Crystal record: Li4Eu4GaSn3 (P63mc)

The starting structure is that of LiPrSn (P63mc), with Pr replaced by Eu, and the Sn on one of its sites replaced by Ga.

Method
VASP relaxed the atoms and the lattice in PBE+U, with PBE PAW potentials (Li_sv, Ga_d, Sn_d, Eu), a 520 eV cutoff, Gaussian smearing of 0.1 eV, U = 6 eV on Eu f and 3×3×4 k-points along the computed cell's own vectors. The spins are collinear and spin–orbit coupling is left out, so no moment has an orbital part. An atom's moment is the part within a sphere round it, so the atoms' moments needn't add up to the cell's. In a test, a search of spin orders like the one below ended with antiparallel spins for three in four known antiferromagnets, and with parallel ones for seven in eight ferromagnets.

Computing times, on virtual CPUs of a shared Intel Xeon server
Method | k-points | Work | Runs | Total CPU time
PBE+U (VASP) | 3×3×4 | 1 cell of 24 atoms, relaxed | 6 | 78 h
A total includes any relaxation, mostly from another method's geometry, and further runs for band edges, spin states, other properties or references, whose cells and meshes can differ.

The PBE+U formation energy is against the pure elements, each relaxed by the same method, and has no fitted corrections. In a test on known compounds, such values lay typically 0.05 eV per atom from measured enthalpies, and over 0.18 in one case of ten. It doesn't show whether the crystal is stable against other compounds.

Structure
The crystal is hexagonal, P63mc (No. 186), with a = 9.823 Å, c = 7.812 Å. These and the sites are of the conventional cell, and the computed one has 24 atoms.

Element | Site | Position | Spin moment in PBE+U (μB)
Li | 6c | 0.1678, 0.3357, 0.2048 | 0.01
Li | 2b | 2/3, 1/3, 0.3293 | 0.00
Ga | 2b | 1/3, 2/3, 0.1801 | 0.16
Sn | 6c | 0.3387, 0.1693, 0.2930 | 0.02
Eu | 6c | 0.5208, 0.0415, 0.0025 | 6.77
Eu | 2a | 0, 0, 0.0186 | 6.76

Results
Net spin moment of the 24-atom cell: PBE+U gives 59.51 μB
Formation energy: PBE+U gives −0.449 eV/atom
Volume: PBE+U gives 27.20 Å³ per atom

In PBE+U the state given has parallel spins, and no gap or one of under 0.1 eV. Its spins started with sizes of 7 μB on Eu. The crystal was first relaxed from a start with parallel spins, and two other patterns of signs were then tried at that geometry. The first state is the one given. The nearest other had antiparallel spins that don't cancel, with a net moment of 30.61 μB for this cell, and lay 8 meV per atom of Eu above it. So small a difference leaves the true order open. The relaxation kept the symmetry of the atoms and their starting spins. Any distortions of under 0.02 Å were then averaged out.